Computed properties of Co8NiPt2 (Cm)

Co8NiPt2 was built from Co8Ni3 (C2/m) by replacing 66.7% of the Ni by Pt in an ordered pattern.

Method
We optimised the atoms and lattice with plane-wave r2SCAN in our DFT code, keeping the symmetry. We then ran the hybrid HSE06 (our DFT code) on the result. For comparison we relaxed it with PBEsol (our DFT code).

Computing times, on virtual CPUs of a shared AMD EPYC server
Method | k-points | One run
r2SCAN (our DFT code) | 10×10×4 | 2.5 min on 6 CPUs
r2SCAN (VASP) | 10×10×4 | not given
PBEsol (our DFT code) | 10×10×4 | 4.3 min on 4 CPUs
r2SCAN+rVV10 (our DFT code) | 10×10×4 | 3.5 min on 2 CPUs
HSE06 (our DFT code) | 10×10×4 | 4.8 min on 16 CPUs
One run is the wall time to compute the 11-atom cell from scratch, at fixed geometry with those k-points, plus any analysis of its bands, orbitals and charges, which differs between methods.

r2SCAN tends to overstate a metal's moments. HSE06 tends to make a metal's bands too wide and its moments too large, so a GGA is often nearer to measurement. The density of states is a broadened average over interpolated bands, and can be 20% or more from the value at the Fermi level itself. Bulk Co8NiPt2 was computed with parallel spins. At its relaxed geometry under PBEsol, the lower of two antiparallel starts ends about 45 meV per magnetic atom higher, and no other order was tried. A review of the runs doubts the formation energy from HSE06 (our DFT code), as the result may owe much to the strain of another method's geometry.

Structure
Monoclinic, Cm (No. 8), with a = 8.035 Å, b = 3.632 Å, c = 9.160 Å, β = 105.4°
Co 2a (0.814, 0, 0.721), 2a (0.182, 0, 0.273), 2a (0.729, 0, 0.091), 2a (0.271, 0, 0.899), 2a (0.640, 0, 0.463), 2a (0.359, 0, 0.555), 2a (0.551, 0, 0.811), 2a (0.452, 0, 0.181)
Pt 2a (0.001, 0, 0.996), 2a (0.910, 0, 0.369)
Ni 2a (0.091, 0, 0.640)

Stability
At 0 K, the machine-learned potential PET-OMat-S finds no imaginary vibration in a supercell of 44 atoms.

Properties
Formation energy (eV/atom): r2SCAN gives −0.064, PBEsol gives −0.023
Spin moment per atom (μB): r2SCAN gives 1.50, HSE06 gives 1.61, PBEsol gives 1.35
Volume per atom (Å³): r2SCAN gives 11.71, PBEsol gives 11.38
Density of states within 0.4 eV of E_F (states/eV per atom): r2SCAN gives 0.84, HSE06 gives 0.31, PBEsol gives 1.11

It has no band gap in r2SCAN, and the states at the Fermi level are mainly Co d. It has none in HSE06 either.